Relaxed structures: VMoNi8

A uniaxial stress strained VMoNi8 along [100]. Positive strain is tensile. The atoms and the rest of the lattice relaxed, so that the only stress is the imposed one.

VMoNi8 (P4/m), relaxed in r2SCAN:
{"group": "P4/m", "cell": {"a": 5.631, "c": 3.486}, "sites": [["Mo", "1d", 0.5, 0.5, 0.5], ["Ni", "4j", 0.1961, 0.6007, 0], ["Ni", "4k", 0.0974, 0.2978, 0.5], ["V", "1a", 0, 0, 0]]}

VMoNi8 (P4/m), relaxed in PBEsol:
{"group": "P4/m", "cell": {"a": 5.611, "c": 3.481}, "sites": [["Mo", "1d", 0.5, 0.5, 0.5], ["Ni", "4j", 0.1963, 0.6009, 0], ["Ni", "4k", 0.0976, 0.2977, 0.5], ["V", "1a", 0, 0, 0]]}

VMoNi8 (P4/m), relaxed in HSE06:
{"group": "P4/m", "cell": {"a": 5.649, "c": 3.445}, "sites": [["Mo", "1d", 0.5, 0.5, 0.5], ["Ni", "4j", 0.1977, 0.5994, 0], ["Ni", "4k", 0.0983, 0.2957, 0.5], ["V", "1a", 0, 0, 0]]}

VMoNi8 (P4/m), -1.6% uniaxial strain along [100], relaxed in r2SCAN:
{"group": "P2/m", "cell": {"a": 5.541, "b": 3.512, "c": 5.66, "beta": 90.51}, "sites": [["Mo", "1h", 0.5, 0.5, 0.5], ["Ni", "2m", 0.1956, 0, 0.3987], ["Ni", "2m", 0.3994, 0, 0.8033], ["Ni", "2n", 0.0974, 0.5, 0.7024], ["Ni", "2n", 0.2984, 0.5, 0.0971], ["V", "1a", 0, 0, 0]]}

VMoNi8 (P4/m), -1.6% uniaxial strain along [100], relaxed in PBEsol:
{"group": "P2/m", "cell": {"a": 5.521, "b": 3.507, "c": 5.64, "beta": 90.5}, "sites": [["Mo", "1h", 0.5, 0.5, 0.5], ["Ni", "2m", 0.1958, 0, 0.3986], ["Ni", "2m", 0.3992, 0, 0.8031], ["Ni", "2n", 0.0975, 0.5, 0.7025], ["Ni", "2n", 0.2983, 0.5, 0.0973], ["V", "1a", 0, 0, 0]]}

VMoNi8 (P4/m), -1.6% uniaxial strain along [100], relaxed in HSE06:
{"group": "P2/m", "cell": {"a": 5.559, "b": 3.472, "c": 5.674, "beta": 90.47}, "sites": [["Mo", "1h", 0.5, 0.5, 0.5], ["Ni", "2m", 0.1971, 0, 0.3999], ["Ni", "2m", 0.4003, 0, 0.8019], ["Ni", "2n", 0.0984, 0.5, 0.7045], ["Ni", "2n", 0.2965, 0.5, 0.0981], ["V", "1a", 0, 0, 0]]}

VMoNi8 (P4/m), -0.8% uniaxial strain along [100], relaxed in r2SCAN:
{"group": "P2/m", "cell": {"a": 5.586, "b": 3.499, "c": 5.646, "beta": 90.24}, "sites": [["Mo", "1h", 0.5, 0.5, 0.5], ["Ni", "2m", 0.1959, 0, 0.399], ["Ni", "2m", 0.3994, 0, 0.8036], ["Ni", "2n", 0.0974, 0.5, 0.7023], ["Ni", "2n", 0.2981, 0.5, 0.0973], ["V", "1a", 0, 0, 0]]}

VMoNi8 (P4/m), -0.8% uniaxial strain along [100], relaxed in PBEsol:
{"group": "P2/m", "cell": {"a": 5.566, "b": 3.494, "c": 5.625, "beta": 90.24}, "sites": [["Mo", "1h", 0.5, 0.5, 0.5], ["Ni", "2m", 0.1961, 0, 0.3988], ["Ni", "2m", 0.3992, 0, 0.8034], ["Ni", "2n", 0.0976, 0.5, 0.7024], ["Ni", "2n", 0.2981, 0.5, 0.0975], ["V", "1a", 0, 0, 0]]}

VMoNi8 (P4/m), -0.8% uniaxial strain along [100], relaxed in HSE06:
{"group": "P2/m", "cell": {"a": 5.604, "b": 3.458, "c": 5.661, "beta": 90.22}, "sites": [["Mo", "1h", 0.5, 0.5, 0.5], ["Ni", "2m", 0.1974, 0, 0.4002], ["Ni", "2m", 0.4005, 0, 0.8021], ["Ni", "2n", 0.0984, 0.5, 0.7044], ["Ni", "2n", 0.2961, 0.5, 0.0982], ["V", "1a", 0, 0, 0]]}

VMoNi8 (P4/m), +0.8% uniaxial strain along [100], relaxed in r2SCAN:
{"group": "P2/m", "cell": {"a": 5.618, "b": 3.474, "c": 5.676, "beta": 90.22}, "sites": [["Mo", "1h", 0.5, 0.5, 0.5], ["Ni", "2m", 0.1959, 0, 0.3993], ["Ni", "2m", 0.3997, 0, 0.8036], ["Ni", "2n", 0.0976, 0.5, 0.7026], ["Ni", "2n", 0.2978, 0.5, 0.0975], ["V", "1a", 0, 0, 0]]}

VMoNi8 (P4/m), +0.8% uniaxial strain along [100], relaxed in PBEsol:
{"group": "P2/m", "cell": {"a": 5.598, "b": 3.469, "c": 5.656, "beta": 90.21}, "sites": [["Mo", "1h", 0.5, 0.5, 0.5], ["Ni", "2m", 0.1961, 0, 0.3991], ["Ni", "2m", 0.3994, 0, 0.8034], ["Ni", "2n", 0.0978, 0.5, 0.7026], ["Ni", "2n", 0.2978, 0.5, 0.0977], ["V", "1a", 0, 0, 0]]}

VMoNi8 (P4/m), +0.8% uniaxial strain along [100], relaxed in HSE06:
{"group": "P2/m", "cell": {"a": 5.637, "b": 3.431, "c": 5.694, "beta": 90.19}, "sites": [["Mo", "1h", 0.5, 0.5, 0.5], ["Ni", "2m", 0.1975, 0, 0.4007], ["Ni", "2m", 0.4009, 0, 0.802], ["Ni", "2n", 0.0984, 0.5, 0.7049], ["Ni", "2n", 0.2957, 0.5, 0.0983], ["V", "1a", 0, 0, 0]]}

VMoNi8 (P4/m), +1.6% uniaxial strain along [100], relaxed in r2SCAN:
{"group": "P2/m", "cell": {"a": 5.605, "b": 3.462, "c": 5.721, "beta": 90.41}, "sites": [["Mo", "1h", 0.5, 0.5, 0.5], ["Ni", "2m", 0.1956, 0, 0.3993], ["Ni", "2m", 0.4, 0, 0.8034], ["Ni", "2n", 0.0978, 0.5, 0.703], ["Ni", "2n", 0.2979, 0.5, 0.0975], ["V", "1a", 0, 0, 0]]}

VMoNi8 (P4/m), +1.6% uniaxial strain along [100], relaxed in PBEsol:
{"group": "P2/m", "cell": {"a": 5.585, "b": 3.458, "c": 5.701, "beta": 90.4}, "sites": [["Mo", "1h", 0.5, 0.5, 0.5], ["Ni", "2m", 0.1958, 0, 0.3991], ["Ni", "2m", 0.3997, 0, 0.8032], ["Ni", "2n", 0.098, 0.5, 0.703], ["Ni", "2n", 0.2979, 0.5, 0.0977], ["V", "1a", 0, 0, 0]]}

VMoNi8 (P4/m), +1.6% uniaxial strain along [100], relaxed in HSE06:
{"group": "P2/m", "cell": {"a": 5.627, "b": 3.418, "c": 5.739, "beta": 90.35}, "sites": [["Mo", "1h", 0.5, 0.5, 0.5], ["Ni", "2m", 0.1973, 0, 0.4009], ["Ni", "2m", 0.4013, 0, 0.8016], ["Ni", "2n", 0.0986, 0.5, 0.7055], ["Ni", "2n", 0.2956, 0.5, 0.0983], ["V", "1a", 0, 0, 0]]}

VMoNi8 (P4/m), +1.6% uniaxial strain along [100], other dimensions held, relaxed in r2SCAN:
{"group": "P2/m", "cell": {"a": 5.631, "b": 3.486, "c": 5.721, "beta": 90.0}, "sites": [["Mo", "1h", 0.5, 0.5, 0.5], ["Ni", "2m", 0.196, 0, 0.3994], ["Ni", "2m", 0.3998, 0, 0.8033], ["Ni", "2n", 0.0978, 0.5, 0.703], ["Ni", "2n", 0.2979, 0.5, 0.0976], ["V", "1a", 0, 0, 0]]}

VMoNi8 (P4/m), +1.6% uniaxial strain along [100], other dimensions held, relaxed in PBEsol:
{"group": "P2/m", "cell": {"a": 5.611, "b": 3.481, "c": 5.701, "beta": 90.0}, "sites": [["Mo", "1h", 0.5, 0.5, 0.5], ["Ni", "2m", 0.1962, 0, 0.3991], ["Ni", "2m", 0.3995, 0, 0.8031], ["Ni", "2n", 0.098, 0.5, 0.703], ["Ni", "2n", 0.2979, 0.5, 0.0979], ["V", "1a", 0, 0, 0]]}

VMoNi8 (P4/m), +1.6% uniaxial strain along [100], other dimensions held, relaxed in HSE06:
{"group": "P2/m", "cell": {"a": 5.649, "b": 3.444, "c": 5.739, "beta": 90.0}, "sites": [["Mo", "1h", 0.5, 0.5, 0.5], ["Ni", "2m", 0.1978, 0, 0.401], ["Ni", "2m", 0.401, 0, 0.8015], ["Ni", "2n", 0.0987, 0.5, 0.7056], ["Ni", "2n", 0.2956, 0.5, 0.0984], ["V", "1a", 0, 0, 0]]}
